Relaxed structures: Ti

In pure Ti, every Ti atom was replaced by Ta or W. Each began in the structure of Ti, and the atoms and the lattice relaxed within its symmetry.

Ti (Fm-3m), relaxed in AM05 (VASP):
{"group": "Fm-3m", "cell": {"a": 4.054}, "sites": [["Ti", "4a", 0, 0, 0]]}

Ti (Fm-3m), relaxed in PW91 (SIESTA):
{"group": "Fm-3m", "cell": {"a": 4.11}, "sites": [["Ti", "4a", 0, 0, 0]]}

Ta (Fm-3m), unstable to distortion according to a learned potential, relaxed in AM05 (VASP):
{"group": "Fm-3m", "cell": {"a": 4.174}, "sites": [["Ta", "4a", 0, 0, 0]]}

Ta (Fm-3m), unstable to distortion according to a learned potential, relaxed in PW91 (SIESTA):
{"group": "Fm-3m", "cell": {"a": 4.225}, "sites": [["Ta", "4a", 0, 0, 0]]}

W (Fm-3m), unstable to distortion according to a learned potential, relaxed in AM05 (VASP):
{"group": "Fm-3m", "cell": {"a": 3.993}, "sites": [["W", "4a", 0, 0, 0]]}

W (Fm-3m), unstable to distortion according to a learned potential, relaxed in r2SCAN (VASP):
{"group": "Fm-3m", "cell": {"a": 4.001}, "sites": [["W", "4a", 0, 0, 0]]}

W (Fm-3m), unstable to distortion according to a learned potential, relaxed in PW91 (SIESTA):
{"group": "Fm-3m", "cell": {"a": 4.047}, "sites": [["W", "4a", 0, 0, 0]]}
